Eu2Zn4Si3Ge (Amm2)

This crystal was modelled from EuZn2Si2 (I4/mmm) by replacing 25% of the Si by Ge in an ordered pattern.

PBEsol: plane-wave DFT (our DFT code), gave the structure
HSE06: hybrid DFT (our DFT code), at the PBEsol geometry
BLYP+U+SOC: plane-wave DFT (VASP; U = 6 eV on Eu f), at the PBEsol geometry

Computing times, on virtual CPUs of a shared AMD EPYC server
Method | k-points | One run
PBEsol (our DFT code) | 6×5×6 | 2.3 min on 1 CPU
BLYP+U+SOC (VASP) | 6×5×6 | not given
r2SCAN (VASP) | 6×5×6 | not given
HSE06 (our DFT code) | 6×5×6 | 2.4 min on 12 CPUs
One run is the wall time to compute the 10-atom cell from scratch, at fixed geometry with those k-points, plus any analysis of its bands, orbitals and charges, which differs between methods.

PBEsol: Without U the 4f levels lie too near the Fermi level. HSE06: An open 4f shell can settle in one of several states, which need not be the lowest. BLYP+U+SOC: An open 4f shell can settle in one of several states; the spins' axis needn't be the easy one; the orbital moments and any gap depend on which of an open shell's states the run finds, which needn't be the lowest. HSE06 tends to make a metal's bands too wide and its moments too large, so a GGA is often nearer to measurement. Bulk Eu2Zn4Si3Ge was computed with parallel spins. At its relaxed geometry under PBEsol, the lower of two antiparallel starts ends about 15 meV per magnetic atom higher, and no other order was tried.

data_Eu2Zn4Si3Ge
_symmetry_space_group_name_H-M 'Amm2'
_symmetry_Int_Tables_number 38
_cell_length_a 5.886
_cell_length_b 5.89
_cell_length_c 10.268
_cell_angle_alpha 90
_cell_angle_beta 90
_cell_angle_gamma 90
loop_
_atom_site_label
_atom_site_fract_x
_atom_site_fract_y
_atom_site_fract_z
Ge1 0 0 0.3839
Si1 0.5 0 0.8873
Si2 0.5 0 0.1157
Si3 0 0 0.6187
Zn1 0.2555 0.2552 0.2486
Eu1 0 0 0.0018
Eu2 0.5 0 0.4981

At 0 K, PBEsol finds no imaginary vibration at the zone centre.

Property | Method and value
Formation energy (eV/atom) | PBEsol gives −0.438
Spin moment per atom (μB) | PBEsol gives 1.38, HSE06 gives 1.40, BLYP+U+SOC gives 1.39
Volume per atom (Å³) | PBEsol gives 17.80
Bulk modulus (GPa) | PBEsol gives 78

It has no band gap in PBEsol. It has none in HSE06 either.